Relaxed structures: Fe5Al8

In Fe5Al8, one Fe atom in 10 (13-fold site) was replaced by Cr or Os. All runs used one cell of 26 atoms, in which the atoms and the lattice relaxed.

Fe5Al8 (I-43m), spin-polarized, relaxed in PBEsol:
{"group": "I-43m", "cell": {"a": 8.725}, "sites": [["Al", "8c", 0.1057, 0.1057, 0.1057], ["Al", "24g", 0.0394, 0.311, 0.311], ["Fe", "8c", 0.1684, 0.1684, 0.8316], ["Fe", "12e", 0, 0, 0.3597]]}

Cr substituting for Fe (13-fold site) in Fe5Al8 (I-43m), 1 in 10, spin-polarized, relaxed in PBEsol:
{"group": "Fmm2", "cell": {"a": 12.289, "b": 12.438, "c": 8.735}, "sites": [["Al", "8c", 0, 0.1034, 0.8964], ["Al", "8c", 0, 0.1945, 0.4576], ["Al", "8d", 0.1077, 0, 0.107], ["Al", "8d", 0.1867, 0, 0.5374], ["Al", "16e", 0.1333, 0.174, 0.688], ["Al", "16e", 0.1754, 0.1381, 0.3103], ["Cr", "4a", 0, 0, 0.3609], ["Fe", "4a", 0, 0, 0.6447], ["Fe", "8c", 0, 0.1683, 0.169], ["Fe", "8d", 0.1696, 0, 0.8326], ["Fe", "16e", 0.1802, 0.1799, 0.0003]]}

Cr substituting for Fe (13-fold site) in Fe5Al8 (I-43m), 1 in 10, spin-polarized, relaxed in HSE06 (doubtful):
{"group": "Fmm2", "cell": {"a": 12.4, "b": 12.934, "c": 9.103}, "sites": [["Al", "8c", 0, 0.1014, 0.9023], ["Al", "8c", 0, 0.1958, 0.4514], ["Al", "8d", 0.1101, 0, 0.1105], ["Al", "8d", 0.1813, 0, 0.5327], ["Al", "16e", 0.1289, 0.1715, 0.6863], ["Al", "16e", 0.1766, 0.1439, 0.3094], ["Cr", "4a", 0, 0, 0.3552], ["Fe", "4a", 0, 0, 0.6625], ["Fe", "8c", 0, 0.1704, 0.1596], ["Fe", "8d", 0.1719, 0, 0.8331], ["Fe", "16e", 0.1774, 0.1786, 0.0052]]}

Os substituting for Fe (13-fold site) in Fe5Al8 (I-43m), 1 in 10, spin-polarized, relaxed in PBEsol:
{"group": "Fmm2", "cell": {"a": 12.313, "b": 12.414, "c": 8.809}, "sites": [["Al", "8c", 0, 0.1062, 0.8942], ["Al", "8c", 0, 0.1924, 0.4604], ["Al", "8d", 0.1057, 0, 0.1025], ["Al", "8d", 0.188, 0, 0.5399], ["Al", "16e", 0.1377, 0.1772, 0.6911], ["Al", "16e", 0.1735, 0.1329, 0.3113], ["Fe", "4a", 0, 0, 0.6519], ["Fe", "8c", 0, 0.1714, 0.1618], ["Fe", "8d", 0.1668, 0, 0.8298], ["Fe", "16e", 0.181, 0.179, 0.9999], ["Os", "4a", 0, 0, 0.3619]]}

Os substituting for Fe (13-fold site) in Fe5Al8 (I-43m), 1 in 10, spin-polarized, relaxed in HSE06 (doubtful):
{"group": "Fmm2", "cell": {"a": 12.491, "b": 12.65, "c": 9.119}, "sites": [["Al", "8c", 0, 0.1014, 0.9016], ["Al", "8c", 0, 0.1883, 0.4575], ["Al", "8d", 0.1122, 0, 0.1123], ["Al", "8d", 0.1816, 0, 0.5248], ["Al", "16e", 0.1264, 0.168, 0.6869], ["Al", "16e", 0.18, 0.1481, 0.3071], ["Fe", "4a", 0, 0, 0.3439], ["Fe", "8c", 0, 0.1647, 0.1685], ["Fe", "8d", 0.1733, 0, 0.8419], ["Fe", "16e", 0.1763, 0.1789, 0.0045], ["Os", "4a", 0, 0, 0.6483]]}
